Relaxed structures: Mg2Si

Biaxial strain was applied to Mg2Si in the (110) plane. Positive strain is tensile. The atoms and the rest of the lattice relaxed, so that the only stress is the imposed one.

Mg2Si (Fm-3m), -1% biaxial strain in the (110) plane, relaxed in r2SCAN (VASP):
{"group": "Immm", "cell": {"a": 4.43, "b": 4.492, "c": 6.265}, "sites": [["Mg", "4j", 0, 0.5, 0.2494], ["Si", "2a", 0, 0, 0]]}

Mg2Si (Fm-3m), -1% biaxial strain in the (110) plane, relaxed in PBEsol (VASP):
{"group": "Immm", "cell": {"a": 4.428, "b": 4.492, "c": 6.262}, "sites": [["Mg", "4j", 0, 0.5, 0.2492], ["Si", "2a", 0, 0, 0]]}

Mg2Si (Fm-3m), -1% biaxial strain in the (110) plane, relaxed in LDA (Quantum ESPRESSO):
{"group": "Immm", "cell": {"a": 4.379, "b": 4.443, "c": 6.193}, "sites": [["Mg", "4j", 0, 0.5, 0.2492], ["Si", "2a", 0, 0, 0]]}

Mg2Si (Fm-3m), -0.5% biaxial strain in the (110) plane, relaxed in r2SCAN (VASP):
{"group": "Immm", "cell": {"a": 4.452, "b": 4.483, "c": 6.296}, "sites": [["Mg", "4j", 0, 0.5, 0.2497], ["Si", "2a", 0, 0, 0]]}

Mg2Si (Fm-3m), -0.5% biaxial strain in the (110) plane, relaxed in PBEsol (VASP):
{"group": "Immm", "cell": {"a": 4.45, "b": 4.482, "c": 6.293}, "sites": [["Mg", "4j", 0, 0.5, 0.2497], ["Si", "2a", 0, 0, 0]]}

Mg2Si (Fm-3m), -0.5% biaxial strain in the (110) plane, relaxed in LDA (Quantum ESPRESSO):
{"group": "Immm", "cell": {"a": 4.401, "b": 4.433, "c": 6.224}, "sites": [["Mg", "4j", 0, 0.5, 0.2496], ["Si", "2a", 0, 0, 0]]}

Mg2Si (Fm-3m), +0.5% biaxial strain in the (110) plane, relaxed in r2SCAN (VASP):
{"group": "Immm", "cell": {"a": 4.466, "b": 4.497, "c": 6.36}, "sites": [["Mg", "4j", 0, 0.5, 0.2498], ["Si", "2a", 0, 0, 0]]}

Mg2Si (Fm-3m), +0.5% biaxial strain in the (110) plane, relaxed in PBEsol (VASP):
{"group": "Immm", "cell": {"a": 4.463, "b": 4.495, "c": 6.356}, "sites": [["Mg", "4j", 0, 0.5, 0.2497], ["Si", "2a", 0, 0, 0]]}

Mg2Si (Fm-3m), +0.5% biaxial strain in the (110) plane, relaxed in LDA (Quantum ESPRESSO):
{"group": "Immm", "cell": {"a": 4.414, "b": 4.445, "c": 6.287}, "sites": [["Mg", "4j", 0, 0.5, 0.2497], ["Si", "2a", 0, 0, 0]]}

Mg2Si (Fm-3m), +1% biaxial strain in the (110) plane, relaxed in r2SCAN (VASP):
{"group": "Immm", "cell": {"a": 4.457, "b": 4.519, "c": 6.391}, "sites": [["Mg", "4j", 0, 0.5, 0.2495], ["Si", "2a", 0, 0, 0]]}

Mg2Si (Fm-3m), +1% biaxial strain in the (110) plane, relaxed in PBEsol (VASP):
{"group": "Immm", "cell": {"a": 4.453, "b": 4.517, "c": 6.388}, "sites": [["Mg", "4j", 0, 0.5, 0.2494], ["Si", "2a", 0, 0, 0]]}

Mg2Si (Fm-3m), +1% biaxial strain in the (110) plane, relaxed in LDA (Quantum ESPRESSO):
{"group": "Immm", "cell": {"a": 4.405, "b": 4.468, "c": 6.318}, "sites": [["Mg", "4j", 0, 0.5, 0.2494], ["Si", "2a", 0, 0, 0]]}

Mg2Si (Fm-3m), +1% biaxial strain in the (110) plane, other dimensions held, relaxed in r2SCAN (VASP):
{"group": "Immm", "cell": {"a": 4.474, "b": 4.519, "c": 6.391}, "sites": [["Mg", "4j", 0, 0.5, 0.2497], ["Si", "2a", 0, 0, 0]]}

Mg2Si (Fm-3m), +1% biaxial strain in the (110) plane, other dimensions held, relaxed in PBEsol (VASP):
{"group": "Immm", "cell": {"a": 4.472, "b": 4.517, "c": 6.388}, "sites": [["Mg", "4j", 0, 0.5, 0.2496], ["Si", "2a", 0, 0, 0]]}

Mg2Si (Fm-3m), +1% biaxial strain in the (110) plane, other dimensions held, relaxed in LDA (Quantum ESPRESSO):
{"group": "Immm", "cell": {"a": 4.423, "b": 4.468, "c": 6.318}, "sites": [["Mg", "4j", 0, 0.5, 0.2496], ["Si", "2a", 0, 0, 0]]}
